Trigonal Ca6CoNiMn2O12 from first principles

Ca6CoNiMn2O12 was modelled from Ca3CoMnO6 (R-3c) by replacing 50% of the Co by Ni in an ordered pattern.

How was it computed?
We optimised the atoms and lattice with plane-wave r2SCAN in VASP, keeping the symmetry. We then ran the hybrid HSE06 (VASP) on the result. For comparison we relaxed it with PBEsol (VASP).

Computing times, on virtual CPUs of a shared Intel Xeon server
Method | k-points | One run
r2SCAN (VASP) | 3×3×3 | not given
PBEsol (VASP) | 3×3×3 | not given
mBEEF (VASP) | 3×3×3 | not given
mBJ (VASP) | 3×3×3 | not given
r2SCAN0 (VASP) | 2×2×2 | not given
HSE06 (VASP) | 2×2×2 | not given
PBEsol+DMFT (w2dynamics) | 6×6×6 | 42 min on 16 CPUs
One run is the wall time to compute the 22-atom cell from scratch, at fixed geometry with those k-points, plus any analysis of its bands, orbitals and charges, which differs between methods. DMFT's k-points and times are for primitive cells, which can have fewer atoms, and one run covers its bands and all the iterations of its loop.

The formation energy's elemental references include antiferromagnetic fcc Mn. Optical values are for the mean permittivity over polarisations, from direct transitions, broadened by 0.1 eV or more, and lack excitons, local fields and phonons. They have a k-mesh of their own (4×4×4), which can leave them a few per cent off. In tests on transparent crystals, the index at 589 nm was typically 11% too high in PBEsol and 6% too high in r2SCAN. Where d or f shells are partly filled, semilocal DFT can put their empty levels several eV too low, or make an insulator a metal, and the spectrum is then far off. Bulk Ca6CoNiMn2O12 was computed with parallel spins. At its relaxed geometry under PBEsol, one antiparallel start ends about 20 meV per magnetic atom lower, so the moment, gap and stability given are not the ground state's.

What does the calculation predict?
Property | r2SCAN | HSE06 | PBEsol
Band gap (eV) | 0.00 | 3.38 | 0.00
Formation energy (eV/atom) | −2.610 | n/a | −2.357
Spin moment per atom (μB) | 0.50 | 0.50 | 0.50
Volume per atom (Å³) | 11.48 | n/a | 11.22
Reflectance at 589 nm (%) | 18.3 | n/a | 18.6
Refractive index at 589 nm | 2.50 | n/a | 2.51

It has no band gap in r2SCAN. Dynamical mean-field theory (PBEsol+DMFT in w2dynamics; U = 8.1 eV and J = 0.88 eV on Co d; U = 6.8 eV and J = 0.76 eV on Mn d; U = 8.9 eV and J = 0.93 eV on Ni d; a static U of 8 eV on O p) describes the paramagnet at 600 K. Such results depend on U and J, and a gap is typically 0.6 eV off. The paramagnet is an insulator, whose states are 81% Mn and Ni and Co d just below the gap and 81% just above. It has a gap of about 2.0 eV and unscreened d moments of up to 2.9 μB.

What is known of its stability?
At 0 K, the machine-learned potential PET-OMat-S+D3(BJ) finds no imaginary vibration at the zone centre.

Where are the atoms?
data_Ca6CoNiMn2O12
_symmetry_space_group_name_H-M 'R32'
_symmetry_Int_Tables_number 155
_cell_length_a 9.126
_cell_length_b 9.126
_cell_length_c 10.506
_cell_angle_alpha 90
_cell_angle_beta 90
_cell_angle_gamma 120
loop_
_atom_site_label
_atom_site_fract_x
_atom_site_fract_y
_atom_site_fract_z
O1 0.0288 0.1792 0.1415
O2 0.1784 0.1523 0.3588
Ca1 0 0.3629 0
Ca2 0 0.6368 0.5
Mn1 0 0 0.2505
Ni1 0 0 0
Co1 0 0 0.5